Relaxed structures: CuCrS2

In CuCrS2, every Cu atom was replaced by Ag, Au or Tl. Each began in the structure of CuCrS2, and the atoms and the lattice relaxed within its symmetry.

CuCrS2 (R3m), spin-polarized, relaxed in PW91 (SIESTA):
{"group": "R3m", "cell": {"a": 3.528, "c": 18.564}, "sites": [["Cr", "3a", 0, 0, 0.0006], ["Cu", "3a", 0, 0, 0.8534], ["S", "3a", 0, 0, 0.2561], ["S", "3a", 0, 0, 0.7335]]}

AgCrS2 (R3m), spin-polarized, relaxed in PW91 (SIESTA):
{"group": "R3m", "cell": {"a": 3.541, "c": 20.585}, "sites": [["Ag", "3a", 0, 0, 0.1532], ["Cr", "3a", 0, 0, 0.9993], ["S", "3a", 0, 0, 0.2722], ["S", "3a", 0, 0, 0.7315]]}

AuCrS2 (R3m), spin-polarized, unstable to distortion according to a learned potential, relaxed in PBE (VASP):
{"group": "R3m", "cell": {"a": 3.54, "c": 20.137}, "sites": [["Au", "3a", 0, 0, 0.8446], ["Cr", "3a", 0, 0, 0.0011], ["S", "3a", 0, 0, 0.2689], ["S", "3a", 0, 0, 0.7291]]}

AuCrS2 (R3m), spin-polarized, unstable to distortion according to a learned potential, relaxed in PW91 (SIESTA):
{"group": "R3m", "cell": {"a": 3.524, "c": 20.487}, "sites": [["Au", "3a", 0, 0, 0.1562], ["Cr", "3a", 0, 0, 0.9984], ["S", "3a", 0, 0, 0.2712], ["S", "3a", 0, 0, 0.7305]]}

TlCrS2 (R3m), spin-polarized, unstable to distortion according to a learned potential, relaxed in PBE (VASP):
{"group": "R3m", "cell": {"a": 3.556, "c": 24.155}, "sites": [["Cr", "3a", 0, 0, 0], ["S", "3a", 0, 0, 0.2788], ["S", "3a", 0, 0, 0.7172], ["Tl", "3a", 0, 0, 0.8476]]}

TlCrS2 (R3m), spin-polarized, unstable to distortion according to a learned potential, relaxed in PW91 (SIESTA):
{"group": "R3m", "cell": {"a": 3.584, "c": 24.025}, "sites": [["Cr", "3a", 0, 0, 0], ["S", "3a", 0, 0, 0.2825], ["S", "3a", 0, 0, 0.7216], ["Tl", "3a", 0, 0, 0.1522]]}
